Relaxed structures: W3MoS8

A uniaxial stress strained W3MoS8 along [0001]. Positive strain is tensile. The atoms and the rest of the lattice relaxed, so that the only stress is the imposed one.

W3MoS8 (P-6m2), -1.2% uniaxial strain along [0001], relaxed in PBE+D3(BJ):
{"group": "P-6m2", "cell": {"a": 3.155, "c": 23.941}, "sites": [["Mo", "1a", 0, 0, 0], ["S", "2g", 0, 0, 0.184], ["S", "2g", 0, 0, 0.3153], ["S", "2h", "1/3", "2/3", 0.0652], ["S", "2h", "1/3", "2/3", 0.4343], ["W", "1b", 0, 0, 0.5], ["W", "2h", "1/3", "2/3", 0.2497]]}

W3MoS8 (P-6m2), +1.2% uniaxial strain along [0001], relaxed in PBE+D3(BJ):
{"group": "P-6m2", "cell": {"a": 3.152, "c": 24.522}, "sites": [["Mo", "1a", 0, 0, 0], ["S", "2g", 0, 0, 0.1854], ["S", "2g", 0, 0, 0.314], ["S", "2h", "1/3", "2/3", 0.0639], ["S", "2h", "1/3", "2/3", 0.4357], ["W", "1b", 0, 0, 0.5], ["W", "2h", "1/3", "2/3", 0.2497]]}

W3MoS8 (P-6m2), +2.4% uniaxial strain along [0001], relaxed in PBE+D3(BJ):
{"group": "P-6m2", "cell": {"a": 3.151, "c": 24.813}, "sites": [["Mo", "1a", 0, 0, 0], ["S", "2g", 0, 0, 0.1861], ["S", "2g", 0, 0, 0.3134], ["S", "2h", "1/3", "2/3", 0.0632], ["S", "2h", "1/3", "2/3", 0.4364], ["W", "1b", 0, 0, 0.5], ["W", "2h", "1/3", "2/3", 0.2498]]}

W3MoS8 (P-6m2), +2.4% uniaxial strain along [0001], other dimensions held, relaxed in PBE+D3(BJ):
{"group": "P-6m2", "cell": {"a": 3.153, "c": 24.813}, "sites": [["Mo", "1a", 0, 0, 0], ["S", "2g", 0, 0, 0.1862], ["S", "2g", 0, 0, 0.3133], ["S", "2h", "1/3", "2/3", 0.0632], ["S", "2h", "1/3", "2/3", 0.4364], ["W", "1b", 0, 0, 0.5], ["W", "2h", "1/3", "2/3", 0.2498]]}
